Relaxed structures: Sr2SnO4

One point defect at a time was put into Sr2SnO4: Sr vacancy; Sn vacancy; Sr interstitial. The perfect cell has 28 atoms. Its lattice was held, and the atoms relaxed.

A neutral Sr vacancy in Sr2SnO4 (Pbam), 28-atom cell, spin-polarized, relaxed in r2SCAN:
27
Lattice="0 0 6.7431 6.0887 0 3.3715 0 10.0996 0" pbc="T T T"
Sn 3.026 5.115 1.683
O 0.786 8.171 1.703
Sn 0.054 10.03 1.662
O 2.269 3.258 1.809
O 1.305 0.46 3.372
Sr 3.764 2.094 3.372
Sr 0.401 3.213 3.372
O 4.284 4.587 3.372
O 1.767 5.655 3.372
Sr 5.706 6.672 3.372
Sr 2.686 8.333 3.372
O 4.842 9.643 3.372
O 2.269 3.258 4.934
O 3.89 6.961 5.049
O 0.786 8.171 5.04
Sn 3.026 5.115 5.06
Sn 0.054 10.03 5.081
O 5.133 1.658 5.321
O 1.293 0.387 6.743
Sr 3.079 2.001 6.743
O 4.316 4.55 6.743
O 1.867 5.709 6.743
Sr 5.693 6.783 6.743
Sr 2.6 8.225 6.743
O 4.797 9.568 6.743
O 5.133 1.658 8.165
O 3.89 6.961 8.437

A neutral Sr vacancy in Sr2SnO4 (Pbam), 28-atom cell, spin-polarized, relaxed in PBEsol:
27
Lattice="0 0 6.7405 6.0609 0 3.3702 0 10.034 0" pbc="T T T"
Sn 3.001 5.084 1.675
O 0.802 8.105 1.687
Sn 0.013 9.97 1.685
O 2.283 3.207 1.808
O 1.315 0.473 3.37
Sr 3.776 2.051 3.37
Sr 0.398 3.178 3.37
O 4.252 4.56 3.37
O 1.729 5.602 3.37
Sr 5.673 6.673 3.37
Sr 2.649 8.288 3.37
O 4.783 9.557 3.37
O 2.283 3.207 4.933
O 3.86 6.926 5.037
Sn 3.001 5.084 5.065
O 0.802 8.105 5.053
Sn 0.013 9.97 5.055
O 5.141 1.713 5.279
O 1.282 0.375 6.74
Sr 3.126 1.928 6.74
O 4.296 4.533 6.74
O 1.829 5.666 6.74
Sr 5.646 6.796 6.74
Sr 2.603 8.208 6.74
O 4.8 9.405 6.74
O 5.141 1.713 8.202
O 3.86 6.926 8.444

A neutral Sn vacancy in Sr2SnO4 (Pbam), 28-atom cell, spin-polarized, relaxed in r2SCAN:
{"group": "C2/m", "cell": {"a": 12.177, "b": 6.743, "c": 10.1, "beta": 90.0}, "sites": [["O", "4i", 0.0595, 0.5, 0.8091], ["O", "4i", 0.066, 0, 0.7935], ["O", "4i", 0.1867, 0, 0.3121], ["O", "4i", 0.1927, 0.5, 0.3183], ["O", "8j", 0.1256, 0.3105, 0.0528], ["O", "8j", 0.142, 0.2498, 0.5488], ["Sn", "2b", 0, 0.5, 0], ["Sn", "4i", 0.248, 0, 0.4977], ["Sr", "8j", 0.0415, 0.2568, 0.3215], ["Sr", "8j", 0.209, 0.2535, 0.8209]]}

A neutral Sn vacancy in Sr2SnO4 (Pbam), 28-atom cell, spin-polarized, relaxed in PBEsol (doubtful):
{"group": "C2/m", "cell": {"a": 12.122, "b": 6.74, "c": 10.034, "beta": 90.0}, "sites": [["O", "4i", 0.0604, 0.5, 0.8075], ["O", "4i", 0.0699, 0, 0.7852], ["O", "4i", 0.1876, 0, 0.3103], ["O", "4i", 0.1907, 0.5, 0.3171], ["O", "8j", 0.1256, 0.3089, 0.0538], ["O", "8j", 0.1413, 0.2498, 0.5478], ["Sn", "2b", 0, 0.5, 0], ["Sn", "4i", 0.2477, 0, 0.4979], ["Sr", "8j", 0.0405, 0.2536, 0.3196], ["Sr", "8j", 0.2079, 0.2513, 0.8215]]}

A neutral Sr interstitial in Sr2SnO4 (Pbam), 28-atom cell, relaxed in r2SCAN:
29
Lattice="0 0 6.7431 6.0887 0 3.3715 0 10.0996 0" pbc="T T T"
O 2.219 3.259 1.698
Sn 2.974 5.115 1.698
O 0.792 8.076 1.698
O 1.472 0.46 2.969
O 4.284 4.555 3.344
Sr 3.489 1.951 3.441
Sr 0.384 3.269 3.351
O 1.676 5.579 3.403
Sr 5.546 6.937 3.406
Sr 2.38 8.111 3.506
O 4.635 9.396 3.756
Sn 1.132 0.436 5.069
O 5.288 1.931 5.069
O 2.18 3.226 5.069
Sn 2.987 5.038 5.069
O 3.766 6.837 5.069
O 0.498 8.487 5.069
Sn 6.03 10.023 5.069
O 4.635 9.396 6.382
Sr 2.38 8.111 6.632
Sr 3.489 1.951 6.698
O 1.676 5.579 6.735
Sr 5.546 6.937 6.732
Sr 0.384 3.269 6.787
O 4.284 4.555 6.795
O 1.472 0.46 7.169
O 5.442 1.621 8.441
O 3.731 7.021 8.441
Sr 4.076 9.679 8.441

A neutral Sr interstitial in Sr2SnO4 (Pbam), 28-atom cell, relaxed in PBEsol:
29
Lattice="0 0 6.7405 6.0609 0 3.3702 0 10.034 0" pbc="T T T"
O 2.203 3.212 1.697
Sn 2.957 5.077 1.697
O 0.772 7.988 1.697
O 1.578 0.383 2.972
O 4.279 4.532 3.342
Sr 3.493 1.933 3.448
Sr 0.39 3.275 3.357
O 1.651 5.543 3.402
Sr 5.506 6.893 3.4
Sr 2.349 8.041 3.51
O 4.63 9.397 3.739
Sn 1.019 0.457 5.067
O 5.322 1.936 5.067
O 2.17 3.179 5.067
Sn 2.978 5.007 5.067
O 3.754 6.822 5.067
O 0.493 8.399 5.067
Sn 6.05 9.961 5.067
O 4.63 9.397 6.395
Sr 2.349 8.041 6.624
Sr 3.493 1.933 6.687
O 1.651 5.543 6.732
Sr 5.506 6.893 6.734
Sr 0.39 3.275 6.778
O 4.279 4.532 6.793
O 1.578 0.383 7.163
O 5.301 1.658 8.438
O 3.707 7 8.438
Sr 3.971 9.59 8.438
